Relaxed structures: Ti2VC

Films of Ti2VC with (11-20) faces were cut to different thicknesses. Each has the bulk's composition, and bare surfaces. Indices refer to the conventional cell of the ordered crystal (P63/mmc). The in-plane lattice was held at the bulk's, and all atoms relaxed.

Ti2VC (P63/mmc), relaxed in PBEsol:
{"group": "P6_3/mmc", "cell": {"a": 2.932, "c": 13.869}, "sites": [["C", "2a", 0, 0, 0], ["Ti", "4f", "1/3", "2/3", 0.0876], ["V", "2d", "1/3", "2/3", 0.75]]}

Ti2VC (P63/mmc), relaxed in r2SCAN+rVV10:
{"group": "P6_3/mmc", "cell": {"a": 2.95, "c": 13.991}, "sites": [["C", "2a", 0, 0, 0], ["Ti", "4f", "1/3", "2/3", 0.0872], ["V", "2d", "1/3", "2/3", 0.75]]}

The (11-20) surface of Ti2VC (P63/mmc), 4.4 Å film, relaxed in r2SCAN:
24
Lattice="14.031 0 0 0 5.1214 0 0 0 15.9322" pbc="T T F"
C 0 2.561 6.462
C 7.015 2.561 6.462
Ti 8.294 1.01 6.566
Ti 12.752 1.01 6.566
Ti 1.279 4.112 6.566
Ti 5.737 4.112 6.566
V 3.508 0.985 6.951
V 10.523 4.137 6.951
C 0 0 7.966
C 7.015 0 7.966
Ti 1.181 1.71 7.966
Ti 5.835 1.71 7.966
V 10.523 1.652 7.966
Ti 8.196 3.411 7.966
Ti 12.85 3.411 7.966
V 3.508 3.47 7.966
V 3.508 0.985 8.981
V 10.523 4.137 8.981
Ti 8.294 1.01 9.366
Ti 12.752 1.01 9.366
Ti 1.279 4.112 9.366
Ti 5.737 4.112 9.366
C 0 2.561 9.47
C 7.015 2.561 9.47

The (11-20) surface of Ti2VC (P63/mmc), 4.4 Å film, relaxed in PBEsol:
24
Lattice="13.8692 0 0 0 5.0789 0 0 0 15.9322" pbc="T T F"
C 0 2.539 6.466
C 6.935 2.539 6.466
Ti 8.199 0.984 6.573
Ti 12.605 0.984 6.573
Ti 1.265 4.094 6.573
Ti 5.67 4.094 6.573
V 3.467 1.009 6.955
V 10.402 4.07 6.955
C 0 0 7.966
C 6.935 0 7.966
V 10.402 1.609 7.966
Ti 1.169 1.705 7.966
Ti 5.765 1.705 7.966
Ti 8.104 3.373 7.966
Ti 12.7 3.373 7.966
V 3.467 3.47 7.966
V 3.467 1.009 8.977
V 10.402 4.07 8.977
Ti 8.199 0.984 9.359
Ti 12.605 0.984 9.359
Ti 1.265 4.094 9.359
Ti 5.67 4.094 9.359
C 0 2.539 9.466
C 6.935 2.539 9.466

The (11-20) surface of Ti2VC (P63/mmc), 4.4 Å film, relaxed in r2SCAN+rVV10:
24
Lattice="13.9917 0 0 0 5.11 0 0 0 15.9322" pbc="T T F"
C 0 2.555 6.462
C 6.996 2.555 6.462
Ti 8.275 1.004 6.563
Ti 12.713 1.004 6.563
Ti 1.279 4.106 6.563
Ti 5.717 4.106 6.563
V 3.498 0.986 6.949
V 10.494 4.124 6.949
C 0 0 7.966
C 6.996 0 7.966
V 10.494 1.645 7.966
Ti 1.18 1.707 7.966
Ti 5.816 1.707 7.966
Ti 8.176 3.403 7.966
Ti 12.811 3.403 7.966
V 3.498 3.465 7.966
V 3.498 0.986 8.983
V 10.494 4.124 8.983
Ti 8.275 1.004 9.369
Ti 12.713 1.004 9.369
Ti 1.279 4.106 9.369
Ti 5.717 4.106 9.369
C 0 2.555 9.471
C 6.996 2.555 9.471

The (11-20) surface of Ti2VC (P63/mmc), 5.9 Å film, relaxed in r2SCAN:
32
Lattice="14.031 0 0 0 5.1214 0 0 0 17.3983" pbc="T T F"
C 0 2.561 6.445
C 7.015 2.561 6.445
Ti 8.269 1.026 6.506
Ti 12.777 1.026 6.506
Ti 1.254 4.095 6.506
Ti 5.762 4.095 6.506
V 3.508 0.847 7.128
V 10.523 4.274 7.128
C 0 0 7.805
C 7.015 0 7.805
Ti 1.186 1.731 8.005
Ti 5.83 1.731 8.005
Ti 8.201 3.39 8.005
Ti 12.845 3.39 8.005
V 10.523 1.644 8.06
V 3.508 3.477 8.06
V 3.508 0.917 9.338
V 10.523 4.205 9.338
Ti 8.201 0.83 9.393
Ti 12.845 0.83 9.393
Ti 1.186 4.292 9.393
Ti 5.83 4.292 9.393
C 0 2.561 9.594
C 7.015 2.561 9.594
V 10.523 1.713 10.271
V 3.508 3.408 10.271
Ti 1.254 1.535 10.892
Ti 5.762 1.535 10.892
Ti 8.269 3.587 10.892
Ti 12.777 3.587 10.892
C 0 0 10.953
C 7.015 0 10.953

The (11-20) surface of Ti2VC (P63/mmc), 5.9 Å film, relaxed in PBEsol:
32
Lattice="13.8692 0 0 0 5.0789 0 0 0 17.3983" pbc="T T F"
Ti 8.147 0.99 6.507
Ti 12.657 0.99 6.507
C 0 2.539 6.455
C 6.935 2.539 6.455
Ti 1.212 4.089 6.507
Ti 5.723 4.089 6.507
V 3.467 0.655 7.246
V 10.402 4.424 7.246
C 0 0 7.827
C 6.935 0 7.827
Ti 1.163 1.728 8.015
Ti 5.771 1.728 8.015
Ti 8.098 3.351 8.015
Ti 12.706 3.351 8.015
V 10.402 1.693 8.107
V 3.467 3.386 8.107
V 3.467 0.846 9.291
V 10.402 4.233 9.291
Ti 8.098 0.811 9.383
Ti 12.706 0.811 9.383
Ti 1.163 4.267 9.383
Ti 5.771 4.267 9.383
C 0 2.539 9.571
C 6.935 2.539 9.571
V 10.402 1.885 10.152
V 3.467 3.194 10.152
C 0 0 10.943
C 6.935 0 10.943
Ti 1.212 1.55 10.891
Ti 5.723 1.55 10.891
Ti 8.147 3.529 10.891
Ti 12.657 3.529 10.891

The (11-20) surface of Ti2VC (P63/mmc), 5.9 Å film, relaxed in r2SCAN+rVV10:
32
Lattice="13.9917 0 0 0 5.11 0 0 0 17.3983" pbc="T T F"
C 0 2.555 6.446
C 6.996 2.555 6.446
Ti 8.251 1.019 6.505
Ti 12.737 1.019 6.505
Ti 1.255 4.091 6.505
Ti 5.741 4.091 6.505
V 3.498 0.859 7.115
V 10.494 4.251 7.115
C 0 0 7.807
C 6.996 0 7.807
Ti 1.187 1.727 8.004
Ti 5.809 1.727 8.004
Ti 8.183 3.383 8.004
Ti 12.804 3.383 8.004
V 10.494 1.632 8.056
V 3.498 3.478 8.056
V 3.498 0.923 9.343
V 10.494 4.187 9.343
Ti 8.183 0.828 9.395
Ti 12.804 0.828 9.395
Ti 1.187 4.282 9.395
Ti 5.809 4.282 9.395
C 0 2.555 9.591
C 6.996 2.555 9.591
V 10.494 1.696 10.283
V 3.498 3.414 10.283
Ti 1.255 1.536 10.894
Ti 5.741 1.536 10.894
Ti 8.251 3.574 10.894
Ti 12.737 3.574 10.894
C 0 0 10.952
C 6.996 0 10.952

The (11-20) surface of Ti2VC (P63/mmc), 7.3 Å film, relaxed in r2SCAN:
40
Lattice="14.031 0 0 0 5.1214 0 0 0 18.8644" pbc="T T F"
C 0 2.561 6.419
C 7.015 2.561 6.419
Ti 8.322 1.05 6.524
Ti 12.725 1.05 6.524
Ti 1.306 4.071 6.524
Ti 5.709 4.071 6.524
V 3.508 0.793 7.329
V 10.523 4.328 7.329
C 0 0 7.774
C 7.015 0 7.774
Ti 1.167 1.707 7.945
Ti 5.848 1.707 7.945
Ti 8.183 3.415 7.945
Ti 12.864 3.415 7.945
V 10.523 1.762 8.148
V 3.508 3.359 8.148
V 3.508 0.837 9.432
Ti 8.204 0.83 9.432
Ti 12.842 0.83 9.432
C 0 2.561 9.432
C 7.015 2.561 9.432
Ti 1.189 4.292 9.432
Ti 5.827 4.292 9.432
V 10.523 4.285 9.432
V 10.523 1.762 10.716
V 3.508 3.359 10.716
Ti 1.167 1.707 10.92
Ti 5.848 1.707 10.92
Ti 8.183 3.415 10.92
Ti 12.864 3.415 10.92
C 0 0 11.09
C 7.015 0 11.09
V 3.508 0.793 11.535
V 10.523 4.328 11.535
Ti 8.322 1.05 12.341
Ti 12.725 1.05 12.341
Ti 1.306 4.071 12.341
Ti 5.709 4.071 12.341
C 0 2.561 12.445
C 7.015 2.561 12.445

The (11-20) surface of Ti2VC (P63/mmc), 7.3 Å film, relaxed in PBEsol:
40
Lattice="13.8692 0 0 0 5.0789 0 0 0 18.8644" pbc="T T F"
C 0 2.539 6.432
C 6.935 2.539 6.432
Ti 8.229 1.025 6.544
Ti 12.574 1.025 6.544
Ti 1.295 4.054 6.544
Ti 5.64 4.054 6.544
V 3.467 0.783 7.333
V 10.402 4.296 7.333
C 0 0 7.798
C 6.935 0 7.798
Ti 1.16 1.699 7.949
Ti 5.774 1.699 7.949
Ti 8.095 3.38 7.949
Ti 12.709 3.38 7.949
V 10.402 1.748 8.176
V 3.467 3.331 8.176
V 3.467 0.829 9.432
Ti 8.106 0.821 9.432
Ti 12.698 0.821 9.432
C 0 2.539 9.432
C 6.935 2.539 9.432
Ti 1.171 4.258 9.432
Ti 5.764 4.258 9.432
V 10.402 4.25 9.432
V 10.402 1.748 10.688
V 3.467 3.331 10.688
Ti 1.16 1.699 10.916
Ti 5.774 1.699 10.916
Ti 8.095 3.38 10.916
Ti 12.709 3.38 10.916
C 0 0 11.066
C 6.935 0 11.066
V 3.467 0.783 11.531
V 10.402 4.296 11.531
Ti 8.229 1.025 12.32
Ti 12.574 1.025 12.32
Ti 1.295 4.054 12.32
Ti 5.64 4.054 12.32
C 0 2.539 12.432
C 6.935 2.539 12.432

The (11-20) surface of Ti2VC (P63/mmc), 7.3 Å film, relaxed in r2SCAN+rVV10:
40
Lattice="13.9917 0 0 0 5.11 0 0 0 18.8644" pbc="T T F"
C 0 2.555 6.421
C 6.996 2.555 6.421
Ti 8.303 1.045 6.524
Ti 12.684 1.045 6.524
Ti 1.307 4.065 6.524
Ti 5.689 4.065 6.524
V 3.498 0.795 7.328
V 10.494 4.315 7.328
C 0 0 7.777
C 6.996 0 7.777
Ti 1.167 1.704 7.946
Ti 5.829 1.704 7.946
Ti 8.163 3.406 7.946
Ti 12.824 3.406 7.946
V 10.494 1.757 8.151
V 3.498 3.353 8.151
V 3.498 0.836 9.432
Ti 8.184 0.827 9.432
Ti 12.804 0.827 9.432
C 0 2.555 9.432
C 6.996 2.555 9.432
Ti 1.188 4.283 9.432
Ti 5.808 4.283 9.432
V 10.494 4.273 9.432
V 10.494 1.757 10.714
V 3.498 3.353 10.714
Ti 1.167 1.704 10.918
Ti 5.829 1.704 10.918
Ti 8.163 3.406 10.918
Ti 12.824 3.406 10.918
C 0 0 11.088
C 6.996 0 11.088
V 3.498 0.795 11.537
V 10.494 4.315 11.537
Ti 8.303 1.045 12.34
Ti 12.684 1.045 12.34
Ti 1.307 4.065 12.34
Ti 5.689 4.065 12.34
C 0 2.555 12.444
C 6.996 2.555 12.444
